Tetragonal BaIn4GeSi2 from first principles

This crystal was derived from BaMg4GeSi2 (P4/mmm) by replacing Mg by In.

The geometry is from PBEsol (our DFT code, 420 eV cutoff) under symmetry constraints. Values from the hybrid HSE06 (our DFT code), the machine-learned potential PET-OMat-S and r2SCAN (our DFT code) follow a separate relaxation.

Computing times, on virtual CPUs of a shared AMD EPYC server
Method | k-points | One run
PBEsol (our DFT code) | 8×8×4 | 34 s on 1 CPU
r2SCAN (our DFT code) | 8×8×4 | 63 s on 1 CPU
HSE06 (our DFT code) | 7×7×3 | 32 s on 4 CPUs
PET-OMat-S | n/a | under 1 s on 1 CPU
One run is the wall time to compute the 8-atom cell from scratch, at fixed geometry with those k-points, plus any analysis of its bands, orbitals and charges, which differs between methods.

HSE06 tends to make a metal's bands too wide and its moments too large, so a GGA is often nearer to measurement. The density of states is a broadened average over interpolated bands, and can be 20% or more from the value at the Fermi level itself.

Tetragonal, P4/mmm (No. 123), with a = 4.561 Å, c = 9.715 Å
In 4i (0, 1/2, 0.304)
Si 2h (1/2, 1/2, 0.121)
Ge 1b (0, 0, 1/2)
Ba 1a (0, 0, 0)

At 0 K, PBEsol finds an imaginary vibration in a supercell of 144 atoms, which may only come from too few k-points, though PBEsol in the program Quantum ESPRESSO finds no imaginary vibration at the zone centre.

Property | Method and value
Formation energy (eV/atom) | PBEsol gives −0.074, HSE06 gives −0.021, PET-OMat-S gives −0.063, r2SCAN gives −0.066
Volume per atom (Å³) | PBEsol gives 25.26, HSE06 gives 25.93, PET-OMat-S gives 27.25, r2SCAN gives 26.12
Bulk modulus (GPa) | PBEsol gives 46, PET-OMat-S gives 34
Density of states at E_F (states/eV per atom) | PBEsol gives 0.41, HSE06 gives 0.43, r2SCAN gives 0.39
Shear modulus (GPa) | PBEsol gives 8, PET-OMat-S gives 7
Highest phonon at Γ (cm⁻¹) | PBEsol gives 359, PET-OMat-S gives 293

It has no band gap in PBEsol. It has none in HSE06 either.